Relaxed structures: MgCdPt4Ga2

In MgCdPt4Ga2, every Pt atom was replaced by Ni or Pd. Each began in the structure of MgCdPt4Ga2, and the atoms and the lattice relaxed within its symmetry.

MgCdPt4Ga2 (Cmmm), relaxed in vdW-DF2 (VASP):
{"group": "Cmmm", "cell": {"a": 6.016, "b": 7.713, "c": 6.064}, "sites": [["Cd", "2a", 0, 0, 0], ["Ga", "2b", 0, 0.5, 0], ["Ga", "2d", 0, 0, 0.5], ["Mg", "2c", 0, 0.5, 0.5], ["Pt", "8m", 0.25, 0.25, 0.2589]]}

MgCdNi4Ga2 (started in Cmmm), relaxed in PBEsol (our DFT code) (doubtful: it relaxed to a cell whose proportions differ from the given one's by over 8%):
{"group": "P4/mmm", "cell": {"a": 4.13, "c": 6.011}, "sites": [["Cd", "1a", 0, 0, 0], ["Ga", "1b", 0, 0, 0.5], ["Ga", "1c", 0.5, 0.5, 0], ["Mg", "1d", 0.5, 0.5, 0.5], ["Ni", "4i", 0, 0.5, 0.256]]}

MgCdNi4Ga2 (Cmmm), relaxed in vdW-DF2 (VASP):
{"group": "Cmmm", "cell": {"a": 6.067, "b": 6.069, "c": 6.327}, "sites": [["Cd", "2a", 0, 0, 0], ["Ga", "2b", 0, 0.5, 0], ["Ga", "2d", 0, 0, 0.5], ["Mg", "2c", 0, 0.5, 0.5], ["Ni", "8m", 0.25, 0.25, 0.2635]]}

MgCdNi4Ga2 (started in Cmmm), relaxed in r2SCAN+rVV10 (our DFT code):
{"group": "P4/mmm", "cell": {"a": 4.128, "c": 6.003}, "sites": [["Cd", "1a", 0, 0, 0], ["Ga", "1b", 0, 0, 0.5], ["Ga", "1c", 0.5, 0.5, 0], ["Mg", "1d", 0.5, 0.5, 0.5], ["Ni", "4i", 0, 0.5, 0.2565]]}

MgCdPd4Ga2 (P4/mmm), relaxed in PBEsol (our DFT code):
{"group": "P4/mmm", "cell": {"a": 4.335, "c": 6.412}, "sites": [["Cd", "1a", 0, 0, 0], ["Ga", "1b", 0, 0, 0.5], ["Ga", "1c", 0.5, 0.5, 0], ["Mg", "1d", 0.5, 0.5, 0.5], ["Pd", "4i", 0, 0.5, 0.2574]]}

MgCdPd4Ga2 (started in P4/mmm), relaxed in vdW-DF2 (VASP):
{"group": "Cmmm", "cell": {"a": 6.315, "b": 6.318, "c": 6.997}, "sites": [["Cd", "2a", 0, 0, 0], ["Ga", "2b", 0, 0.5, 0], ["Ga", "2d", 0, 0, 0.5], ["Mg", "2c", 0, 0.5, 0.5], ["Pd", "8m", 0.25, 0.25, 0.2681]]}

MgCdPd4Ga2 (P4/mmm), relaxed in r2SCAN+rVV10 (our DFT code):
{"group": "P4/mmm", "cell": {"a": 4.349, "c": 6.392}, "sites": [["Cd", "1a", 0, 0, 0], ["Ga", "1b", 0, 0, 0.5], ["Ga", "1c", 0.5, 0.5, 0], ["Mg", "1d", 0.5, 0.5, 0.5], ["Pd", "4i", 0, 0.5, 0.2578]]}

MgCdNi4Ga2 (Cmmm), held on the lattice of MgCdPt4Ga2, relaxed in r2SCAN (our DFT code):
{"group": "Cmmm", "cell": {"a": 5.768, "b": 7.391, "c": 5.793}, "sites": [["Cd", "2a", 0, 0, 0], ["Ga", "2b", 0, 0.5, 0], ["Ga", "2d", 0, 0, 0.5], ["Mg", "2c", 0, 0.5, 0.5], ["Ni", "8m", 0.25, 0.25, 0.2544]]}

MgCdNi4Ga2 (Cmmm), held on the lattice of MgCdPt4Ga2, relaxed in PBEsol (our DFT code):
{"group": "Cmmm", "cell": {"a": 5.732, "b": 7.39, "c": 5.753}, "sites": [["Cd", "2a", 0, 0, 0], ["Ga", "2b", 0, 0.5, 0], ["Ga", "2d", 0, 0, 0.5], ["Mg", "2c", 0, 0.5, 0.5], ["Ni", "8m", 0.25, 0.25, 0.2524]]}

MgCdNi4Ga2 (Cmmm), held on the lattice of MgCdPt4Ga2, relaxed in vdW-DF2 (VASP):
{"group": "Cmmm", "cell": {"a": 6.015, "b": 7.714, "c": 6.064}, "sites": [["Cd", "2a", 0, 0, 0], ["Ga", "2b", 0, 0.5, 0], ["Ga", "2d", 0, 0, 0.5], ["Mg", "2c", 0, 0.5, 0.5], ["Ni", "8m", 0.25, 0.25, 0.2785]]}

MgCdNi4Ga2 (Cmmm), held on the lattice of MgCdPt4Ga2, relaxed in r2SCAN+rVV10 (our DFT code):
{"group": "Cmmm", "cell": {"a": 5.746, "b": 7.362, "c": 5.769}, "sites": [["Cd", "2a", 0, 0, 0], ["Ga", "2b", 0, 0.5, 0], ["Ga", "2d", 0, 0, 0.5], ["Mg", "2c", 0, 0.5, 0.5], ["Ni", "8m", 0.25, 0.25, 0.2537]]}
